Ag8OF3 (P-3m1)

Ag8OF3 was modelled from Ag2F (P-3m1) by replacing 25% of the F by O in an ordered pattern.

r2SCAN: meta-GGA DFT (VASP), gave the structure
PBEsol: plane-wave DFT (VASP), relaxed for itself
SevenNet-l3i5: machine-learned potential, relaxed for itself

Computing times, on virtual CPUs of a shared Intel Xeon server
Method | k-points | One run
r2SCAN (VASP) | 6×7×7 | 2.7 min on 8 CPUs
PBEsol (VASP) | 6×7×7 | 2.6 min on 4 CPUs
SevenNet-l3i5 | n/a | under 1 s on 1 CPU
One run is the wall time to compute the 12-atom cell from scratch, at fixed geometry with those k-points, plus any analysis of its bands, orbitals and charges, which differs between methods.

The density of states is a broadened average over interpolated bands, and can be 20% or more from the value at the Fermi level itself.

The crystal is trigonal (P-3m1). Its primitive cell in POSCAR format:
Ag8OF3
1.0
0 0 5.4812
6.095 0 0
-3.0475 5.2785 0
O F Ag
1 3 8
Direct
0 0 0
0 0 0.5
0 0.5 0
0 0.5 0.5
0.7053 0.161 0.3221
0.7053 0.161 0.839
0.6811 0.6667 0.3333
0.7053 0.6779 0.839
0.2947 0.3221 0.161
0.3189 0.3333 0.6667
0.2947 0.839 0.161
0.2947 0.839 0.6779

Formation energy (eV/atom): r2SCAN gives −0.675, PBEsol gives −0.521, SevenNet-l3i5 gives −0.552
Volume per atom (Å³): r2SCAN gives 14.70, PBEsol gives 14.19, SevenNet-l3i5 gives 15.51
Bulk modulus (GPa): SevenNet-l3i5 gives 84
Density of states within 0.4 eV of E_F (states/eV per atom): r2SCAN gives 0.13, PBEsol gives 0.16

It has no band gap in r2SCAN, and the states at the Fermi level are mainly Ag d and Ag s.

At 0 K, SevenNet-l3i5 finds no imaginary vibration at the zone centre. Its r2SCAN energy of mixing from Ag2F and Ag2O in the P-3m1 structure is −14 meV/atom.